Relaxed structures: HfZr

Films of HfZr with (11-20) faces were cut to different thicknesses. Each has the bulk's composition, and bare surfaces. The in-plane lattice was held at the bulk's, and all atoms relaxed.

The (11-20) surface of HfZr (P-6m2), 4.8 Å film, relaxed in PBE (Quantum ESPRESSO):
6
Lattice="5.1245 0 0 0 5.5711 0 0 0 16.214" pbc="T T F"
Hf 2.562 0.785 6.637
Zr 0 2.977 6.589
Hf 2.562 3.66 8.107
Zr 0 5.529 8.107
Hf 2.562 0.785 9.577
Zr 0 2.977 9.625

The (11-20) surface of HfZr (P-6m2), 6.4 Å film, relaxed in PBE (Quantum ESPRESSO):
8
Lattice="5.1245 0 0 0 5.5711 0 0 0 17.821" pbc="T T F"
Hf 2.562 0.807 6.646
Zr 0 2.912 6.65
Zr 0 5.553 8.115
Hf 2.562 3.727 8.159
Hf 2.562 0.942 9.662
Zr 0 2.767 9.706
Zr 0 0.127 11.171
Hf 2.562 3.593 11.175

The (11-20) surface of HfZr (P-6m2), 8.0 Å film, relaxed in PBE (Quantum ESPRESSO):
10
Lattice="5.1245 0 0 0 5.5711 0 0 0 19.428" pbc="T T F"
Zr 0 2.92 6.629
Hf 2.562 0.816 6.654
Hf 2.562 3.738 8.145
Zr 0 5.528 8.128
Hf 2.562 0.913 9.714
Zr 0 2.795 9.714
Hf 2.562 3.738 11.283
Zr 0 5.528 11.3
Hf 2.562 0.816 12.774
Zr 0 2.92 12.799

The (11-20) surface of HfZr (P-6m2), 9.6 Å film, relaxed in PBE (Quantum ESPRESSO):
12
Lattice="5.1245 0 0 0 5.5711 0 0 0 21.035" pbc="T T F"
Hf 2.562 0.816 6.648
Zr 0 2.924 6.619
Hf 2.562 3.735 8.141
Zr 0 5.535 8.116
Hf 2.562 0.903 9.715
Zr 0 2.802 9.711
Zr 0 0.016 11.324
Hf 2.562 3.688 11.32
Hf 2.562 0.949 12.894
Zr 0 2.749 12.919
Zr 0 0.138 14.416
Hf 2.562 3.601 14.387
